Relaxed structures: HfC

Films of HfC with (001) faces were cut to different thicknesses. Each has the bulk's composition, and bare surfaces. The in-plane lattice was held at the bulk's, and all atoms relaxed.

The (001) surface of HfC (Fm-3m), 4.6 Å film, relaxed in PBEsol (VASP):
4
Lattice="3.2563 0 0 0 3.2563 0 0 0 15.3054" pbc="T T F"
C 0 0 6.541
Hf 1.628 1.628 6.57
Hf 0 0 8.736
C 1.628 1.628 8.764

The (001) surface of HfC (Fm-3m), 9.2 Å film, relaxed in PBEsol (VASP):
8
Lattice="3.2563 0 0 0 3.2563 0 0 0 19.9162" pbc="T T F"
C 0 0 6.496
Hf 1.628 1.628 6.591
Hf 0 0 8.827
C 1.628 1.628 8.801
C 0 0 11.115
Hf 1.628 1.628 11.089
Hf 0 0 13.325
C 1.628 1.628 13.42

The (001) surface of HfC (Fm-3m), 13.8 Å film, relaxed in PBEsol (VASP):
12
Lattice="3.2563 0 0 0 3.2563 0 0 0 24.527" pbc="T T F"
C 0 0 6.498
Hf 1.628 1.628 6.592
Hf 0 0 8.834
C 1.628 1.628 8.794
C 0 0 11.102
Hf 1.628 1.628 11.116
Hf 0 0 13.411
C 1.628 1.628 13.425
C 0 0 15.733
Hf 1.628 1.628 15.692
Hf 0 0 17.935
C 1.628 1.628 18.029

The (001) surface of HfC (Fm-3m), 18.4 Å film, relaxed in PBEsol (VASP):
16
Lattice="3.2563 0 0 0 3.2563 0 0 0 29.1378" pbc="T T F"
C 0 0 6.502
Hf 1.628 1.628 6.592
Hf 0 0 8.837
C 1.628 1.628 8.793
C 0 0 11.102
Hf 1.628 1.628 11.122
Hf 0 0 13.421
C 1.628 1.628 13.416
C 0 0 15.721
Hf 1.628 1.628 15.717
Hf 0 0 18.015
C 1.628 1.628 18.036
C 0 0 20.345
Hf 1.628 1.628 20.301
Hf 0 0 22.546
C 1.628 1.628 22.636
